Computed properties of ZrAgAu4 (F-43m)

ZrAgAu4 was built from ZrAgCu4 (F-43m) by replacing Cu by Au.

We optimised the atoms and lattice with plane-wave r2SCAN, keeping the symmetry. For comparison we relaxed it with the hybrid HSE06, PBEsol and the machine-learned potential MACE-MPA-0.

Computing times, on virtual CPUs of a shared Intel Xeon server
Method | k-points | One run
r2SCAN | 9×9×9 | 82 s on 1 CPU
PBEsol | 9×9×9 | 66 s on 1 CPU
r2SCAN (second run) | 9×9×9 | 56 s on 1 CPU
HSE06 | 7×7×7 | 82 s on 6 CPUs
MACE-MPA-0 | n/a | under 1 s on 1 CPU
One run is the wall time to compute the 6-atom cell from scratch, at fixed geometry with those k-points, plus any analysis of its bands, orbitals and charges, which differs between methods.

A machine-learned potential finds that this structure, once disturbed, distorts and gains at least 81 meV per atom. HSE06 tends to make a metal's bands too wide and its moments too large, so a GGA is often nearer to measurement. The density of states is a broadened average over interpolated bands, and can be 20% or more from the value at the Fermi level itself.

The crystal is cubic (F-43m). Its primitive cell in fractional coordinates:
a, b, c = 5.418, 5.418, 5.418 Å; α, β, γ = 60°, 60°, 60°
Au 0.3752 0.8745 0.3752
Au 0.3752 0.3752 0.8745
Au 0.3752 0.3752 0.3752
Au 0.8745 0.3752 0.3752
Zr 0 0 0
Ag 0.75 0.75 0.75

Formation energy (eV/atom): r2SCAN gives −0.141, HSE06 gives −0.124, PBEsol gives −0.155, MACE-MPA-0 gives −0.123
Volume per atom (Å³): r2SCAN gives 18.75, HSE06 gives 18.78, PBEsol gives 18.27, MACE-MPA-0 gives 19.09
Bulk modulus (GPa): HSE06 gives 141, PBEsol gives 159, MACE-MPA-0 gives 132
Density of states at E_F (states/eV per atom): r2SCAN gives 0.60, HSE06 gives 0.52, PBEsol gives 0.58
Shear modulus (GPa): PBEsol gives 47, MACE-MPA-0 gives 34
Debye temperature from elasticity (K): PBEsol gives 226, MACE-MPA-0 gives 195
Highest phonon at Γ (cm⁻¹): r2SCAN gives 248, HSE06 gives 247, PBEsol gives 258, MACE-MPA-0 gives 233

It has no band gap in r2SCAN. It has none in HSE06 either.

At 0 K, r2SCAN finds it unstable, with imaginary vibration at the zone centre (down to 43i cm⁻¹).